Monoclinic Cu4Zn2Si2SeS7 from first principles

This crystal was derived from Cu2ZnSiS4 (Pmn21) by replacing 12.5% of the S by Se in an ordered pattern.

How was it computed?
Structure relaxed by HSE06 in our DFT code. Also run on that structure: r2SCAN+rVV10+SOC (our DFT code). Relaxed separately: r2SCAN (our DFT code).

Computing times, on virtual CPUs of a shared AMD EPYC server
Method | k-points | One run
HSE06 (our DFT code) | 2×3×3 | 57 s on 2 CPUs
r2SCAN (our DFT code) | 3×4×4 | 90 s on 1 CPU
r2SCAN+rVV10+SOC (our DFT code) | 3×4×4 | 79 s on 4 CPUs
TM (VASP) | 3×4×4 | not given
One run is the wall time to compute the 16-atom cell from scratch, at fixed geometry with those k-points, plus any analysis of its bands, orbitals and charges, which differs between methods. Semilocal runs correct the energies, forces and stresses of HSE06 (our DFT code) for a coarse k-mesh, and a single run's time leaves them out.

The formation energy's elemental references include the S8 molecule. The HSE06 k-mesh is coarse, which can put its gap about 0.05 eV off.

Where are the atoms?
data_Cu4Zn2Si2SeS7
_symmetry_space_group_name_H-M 'Pm'
_symmetry_Int_Tables_number 6
_cell_length_a 6.191
_cell_length_b 7.384
_cell_length_c 6.544
_cell_angle_alpha 90
_cell_angle_beta 90.28
_cell_angle_gamma 90
loop_
_atom_site_label
_atom_site_fract_x
_atom_site_fract_y
_atom_site_fract_z
Si1 0.0054 0 0.6792
Si2 0.5075 0.5 0.3307
Se1 0.1241 0 0.3528
S1 0.6239 0.5 0.6389
S2 0.6592 0 0.6844
S3 0.1615 0.5 0.3265
S4 0.1236 0.2376 0.8332
S5 0.6223 0.2667 0.168
Cu1 0.9927 0.2628 0.1631
Cu2 0.4971 0.2535 0.8286
Zn1 0.5212 0 0.3517
Zn2 0.0061 0.5 0.65

What does the calculation predict?
Method | Band gap (eV) | Formation energy (eV/atom) | Volume per atom (Å³) | Harmonic-mean electron mass (m_e)
HSE06 | 2.42 | −0.682 | 18.70 | n/a
r2SCAN | 1.61 | −0.665 | 18.29 | 0.244
r2SCAN+rVV10+SOC | 1.53 | n/a | n/a | 0.237

In HSE06 the gap is direct.

What is known of its stability?
At 0 K, HSE06 finds no imaginary vibration at the zone centre. Its HSE06 energy of mixing from Cu2ZnSiS4 and Cu2ZnSiSe4 in the Pmn21 structure is +5 meV/atom.